Cubic Mg4HfSiO8 from first principles

Mg4HfSiO8 was built from Mg4SnSiO8 (F-43m; itself made from Mg2SiO4 by substitution) by replacing Sn by Hf.

Method
VASP relaxed the cell in PBEsol, with PBE PAW potentials (O, Mg, Si, Hf_pv), a 520 eV cutoff, Gaussian smearing of 0.02 eV. That geometry also served for the hybrid PBE0 (VASP) and r2SCAN (GPAW). A copy was also relaxed with the machine-learned potential MACE-MPA-0.

Computing times, on virtual CPUs of a shared server
Method | k-points | One run
PBEsol (VASP) | 5×5×5 | not given
r2SCAN (GPAW) | 5×5×5 | 25 min on 8 CPUs
PBE0 (VASP) | 3×3×3 | not given
MACE-MPA-0 | n/a | 1.2 s on 1 CPU
One run is the wall time to compute the 14-atom cell from scratch, at fixed geometry with those k-points, plus any analysis of its bands, orbitals and charges, which differs between methods.

In PBEsol, the valence edge lies off the points of symmetry and was only roughly located, which at times puts the hole mass 10% or more off.

Structure
{"space_group": "F-43m (No. 216)", "abc_angstrom": [8.37, 8.37, 8.37], "angles": [90, 90, 90], "sites": [["O", "16e", 0.1332, 0.1332, 0.8668], ["O", "16e", 0.1329, 0.1329, 0.3671], ["Mg", "16e", 0.1269, 0.1269, 0.6269], ["Si", "4c", 0.25, 0.25, 0.25], ["Hf", "4a", 0, 0, 0]]}

Hf has 4 O at 1.93 Å; Mg has 6 O at 2.01 to 2.18 Å; Si has 4 O at 1.70 Å.

Properties
Property | Method and value
Band gap (eV) | PBEsol gives 4.24, PBE0 gives 6.83, r2SCAN gives 5.22
Formation energy (eV/atom) | PBEsol gives −2.965, MACE-MPA-0 gives −2.978
Volume per atom (Å³) | PBEsol gives 10.47, MACE-MPA-0 gives 10.81
Mean static permittivity | PBEsol gives 9.4
Bulk modulus (GPa) | PBEsol gives 160, MACE-MPA-0 gives 149
Harmonic-mean electron mass (m_e) | PBEsol gives 0.378
Harmonic-mean hole mass (m_e) | PBEsol gives 2.66
Long-wavelength refractive index | PBEsol gives 1.83

In PBEsol the gap is indirect; the valence edge is mainly O p; the conduction edge is mainly O s, Mg s and Si s.

Stability
At 0 K, PBEsol finds no imaginary vibration at the zone centre.